Relaxed structures: TaRuCo2

In TaRuCo2, every Ru atom was replaced by Rh, Ag or Ir. Each began in the structure of TaRuCo2, and the atoms and the lattice relaxed within its symmetry.

TaRuCo2 (P4/mmm), relaxed in PBEsol (VASP):
{"group": "P4/mmm", "cell": {"a": 3.698, "c": 3.663}, "sites": [["Co", "2e", 0, 0.5, 0.5], ["Ru", "1c", 0.5, 0.5, 0], ["Ta", "1a", 0, 0, 0]]}

TaAgCo2 (P4/mmm), relaxed in PBEsol (VASP):
{"group": "P4/mmm", "cell": {"a": 3.956, "c": 3.347}, "sites": [["Ag", "1c", 0.5, 0.5, 0], ["Co", "2e", 0, 0.5, 0.5], ["Ta", "1a", 0, 0, 0]]}

TaAgCo2 (P4/mmm), relaxed in PBE (SIESTA):
{"group": "P4/mmm", "cell": {"a": 4.043, "c": 3.359}, "sites": [["Ag", "1c", 0.5, 0.5, 0], ["Co", "2e", 0, 0.5, 0.5], ["Ta", "1a", 0, 0, 0]]}

TaAgCo2 (P4/mmm), held on the lattice of TaRuCo2, spin-polarized, relaxed in PBEsol (VASP):
{"group": "P4/mmm", "cell": {"a": 3.698, "c": 3.663}, "sites": [["Ag", "1c", 0.5, 0.5, 0], ["Co", "2e", 0, 0.5, 0.5], ["Ta", "1a", 0, 0, 0]]}
